Crystal record: Ce3SnO8 (Pm-3m)

This crystal was derived from CeO2 (Fm-3m) by replacing 25% of the Ce by Sn in an ordered pattern.

The geometry is from HSE06 (our DFT code, 420 eV cutoff) under symmetry constraints. Values from r2SCAN (our DFT code), the machine-learned potential MACE-MPA-0 and PBEsol (our DFT code) follow a separate relaxation.

Computing times, on virtual CPUs of a shared AMD EPYC server
Method | k-points | One run
HSE06 (our DFT code) | 6×6×6 | 1.8 min on 6 CPUs
PBEsol (our DFT code) | 6×6×6 | 21 s on 1 CPU
r2SCAN (our DFT code) | 6×6×6 | 37 s on 1 CPU
r2SCAN+rVV10 (VASP) | 6×6×6 | not given
MACE-MPA-0 | n/a | under 1 s on 1 CPU
One run is the wall time to compute the 12-atom cell from scratch, at fixed geometry with those k-points, plus any analysis of its bands, orbitals and charges, which differs between methods.

A machine-learned potential finds that this structure, once disturbed, distorts and gains at least 68 meV per atom.

The crystal is cubic (Pm-3m). Its primitive cell in POSCAR format:
Ce3SnO8
1.0
0 0 -5.3259
0 -5.3259 0
-5.3259 0 0
O Sn Ce
8 1 3
Direct
0.7568 0.7568 0.7568
0.7568 0.2432 0.2432
0.2432 0.7568 0.2432
0.2432 0.2432 0.7568
0.2432 0.2432 0.2432
0.2432 0.7568 0.7568
0.7568 0.2432 0.7568
0.7568 0.7568 0.2432
0 0 0
0 0.5 0.5
0.5 0 0.5
0.5 0.5 0

Ce has 8 O at 2.33 Å; Sn has 8 O at 2.24 Å.

Property | HSE06 | r2SCAN | MACE-MPA-0 | PBEsol
Band gap (eV) | 2.09 | 1.30 | n/a | 0.73
Formation energy (eV/atom) | −3.022 | −3.095 | −3.060 | −2.917
Volume per atom (Å³) | 12.59 | 12.85 | 13.09 | 12.68
Harmonic-mean electron mass (m_e) | n/a | 0.453 | n/a | 0.395
Harmonic-mean hole mass (m_e) | n/a | 2.08 | n/a | 2.43

In HSE06 the gap is indirect.

At 0 K, PBEsol finds it unstable, with imaginary vibration at the zone centre (down to 312i cm⁻¹).